Relaxed structures: Al2O3

In Al2O3, one Al atom in 14 (5-fold site) was replaced by Si, Ga or Cd. All runs used one cell of 35 atoms, in which the atoms and the lattice relaxed.

Si substituting for Al (5-fold site) in Al2O3 (R3m), 1 in 14, relaxed in r2SCAN (VASP):
{"group": "R3", "cell": {"a": 7.988, "c": 17.243}, "sites": [["Al", "3a", 0, 0, 0.7642], ["Al", "9b", 0.0471, 0.2397, 0.4318], ["Al", "9b", 0.048, 0.2378, 0.9313], ["Al", "9b", 0.14, 0.7141, 0.7638], ["Al", "9b", 0.1431, 0.7143, 0.2645], ["O", "3a", 0, 0, 0.1578], ["O", "3a", 0, 0, 0.3741], ["O", "3a", 0, 0, 0.6002], ["O", "9b", 0.0449, 0.226, 0.266], ["O", "9b", 0.0468, 0.2367, 0.045], ["O", "9b", 0.0492, 0.2393, 0.8203], ["O", "9b", 0.1427, 0.7148, 0.5998], ["O", "9b", 0.1446, 0.7179, 0.3779], ["O", "9b", 0.1453, 0.7158, 0.1531], ["Si", "3a", 0, 0, 0.2639]]}

Si substituting for Al (5-fold site) in Al2O3 (R3m), 1 in 14, relaxed in PBE (VASP):
{"group": "R3", "cell": {"a": 8.076, "c": 17.421}, "sites": [["Al", "3a", 0, 0, 0.236], ["Al", "9b", 0.0475, 0.8065, 0.903], ["Al", "9b", 0.0476, 0.8097, 0.4023], ["Al", "9b", 0.1406, 0.4269, 0.235], ["Al", "9b", 0.1439, 0.429, 0.7355], ["O", "3a", 0, 0, 0.3996], ["O", "3a", 0, 0, 0.626], ["O", "3a", 0, 0, 0.842], ["O", "9b", 0.0485, 0.8095, 0.0666], ["O", "9b", 0.049, 0.812, 0.5136], ["O", "9b", 0.0513, 0.8114, 0.2887], ["O", "9b", 0.1433, 0.4274, 0.8463], ["O", "9b", 0.1435, 0.4301, 0.6216], ["O", "9b", 0.152, 0.4405, 0.4005], ["Si", "3a", 0, 0, 0.7363]]}

Ga substituting for Al (5-fold site) in Al2O3 (R3m), 1 in 14, relaxed in r2SCAN (VASP):
{"group": "R3", "cell": {"a": 7.976, "c": 17.384}, "sites": [["Al", "3a", 0, 0, 0.7643], ["Al", "9b", 0.0462, 0.2362, 0.9314], ["Al", "9b", 0.0479, 0.2392, 0.4316], ["Al", "9b", 0.142, 0.7112, 0.2646], ["Al", "9b", 0.1423, 0.7145, 0.7639], ["Ga", "3a", 0, 0, 0.2649], ["O", "3a", 0, 0, 0.151], ["O", "3a", 0, 0, 0.3803], ["O", "3a", 0, 0, 0.5992], ["O", "9b", 0.047, 0.2373, 0.8201], ["O", "9b", 0.0479, 0.2388, 0.0447], ["O", "9b", 0.0503, 0.2476, 0.2663], ["O", "9b", 0.141, 0.7128, 0.1536], ["O", "9b", 0.1422, 0.7127, 0.3779], ["O", "9b", 0.1427, 0.7129, 0.5997]]}

Ga substituting for Al (5-fold site) in Al2O3 (R3m), 1 in 14, relaxed in PBE (VASP):
{"group": "R3", "cell": {"a": 8.062, "c": 17.567}, "sites": [["Al", "3a", 0, 0, 0.2358], ["Al", "9b", 0.0446, 0.8086, 0.4023], ["Al", "9b", 0.0479, 0.8089, 0.9029], ["Al", "9b", 0.1421, 0.4275, 0.2351], ["Al", "9b", 0.1433, 0.4304, 0.7354], ["Ga", "3a", 0, 0, 0.7355], ["O", "3a", 0, 0, 0.4007], ["O", "3a", 0, 0, 0.6195], ["O", "3a", 0, 0, 0.8492], ["O", "9b", 0.0459, 0.8089, 0.2887], ["O", "9b", 0.0461, 0.8076, 0.513], ["O", "9b", 0.0462, 0.8094, 0.0668], ["O", "9b", 0.1361, 0.4191, 0.4002], ["O", "9b", 0.1424, 0.4278, 0.6219], ["O", "9b", 0.1429, 0.4293, 0.8465]]}

Cd substituting for Al (5-fold site) in Al2O3 (R3m), 1 in 14, spin-polarized, relaxed in r2SCAN (VASP):
{"group": "R3", "cell": {"a": 8.061, "c": 17.599}, "sites": [["Al", "3a", 0, 0, 0.7629], ["Al", "9b", 0.0417, 0.2316, 0.9293], ["Al", "9b", 0.0488, 0.243, 0.433], ["Al", "9b", 0.1385, 0.7154, 0.7623], ["Al", "9b", 0.1399, 0.7037, 0.2643], ["Cd", "3a", 0, 0, 0.2656], ["O", "3a", 0, 0, 0.1444], ["O", "3a", 0, 0, 0.3881], ["O", "3a", 0, 0, 0.598], ["O", "9b", 0.0452, 0.2343, 0.8195], ["O", "9b", 0.0488, 0.24, 0.0463], ["O", "9b", 0.056, 0.4473, 0.9335], ["O", "9b", 0.1341, 0.7071, 0.1537], ["O", "9b", 0.1411, 0.7083, 0.378], ["O", "9b", 0.1419, 0.7079, 0.6008]]}

Cd substituting for Al (5-fold site) in Al2O3 (R3m), 1 in 14, spin-polarized, relaxed in PBE (VASP):
{"group": "R3", "cell": {"a": 8.143, "c": 17.828}, "sites": [["Al", "3a", 0, 0, 0.7625], ["Al", "9b", 0.0414, 0.2317, 0.9277], ["Al", "9b", 0.0491, 0.2426, 0.4328], ["Al", "9b", 0.1395, 0.7147, 0.762], ["Al", "9b", 0.1398, 0.7037, 0.2642], ["Cd", "3a", 0, 0, 0.2656], ["O", "3a", 0, 0, 0.1439], ["O", "3a", 0, 0, 0.3889], ["O", "3a", 0, 0, 0.5985], ["O", "9b", 0.0444, 0.2339, 0.8194], ["O", "9b", 0.049, 0.2412, 0.0467], ["O", "9b", 0.0554, 0.4467, 0.9342], ["O", "9b", 0.1335, 0.707, 0.1541], ["O", "9b", 0.1403, 0.7075, 0.3783], ["O", "9b", 0.1421, 0.7075, 0.6011]]}
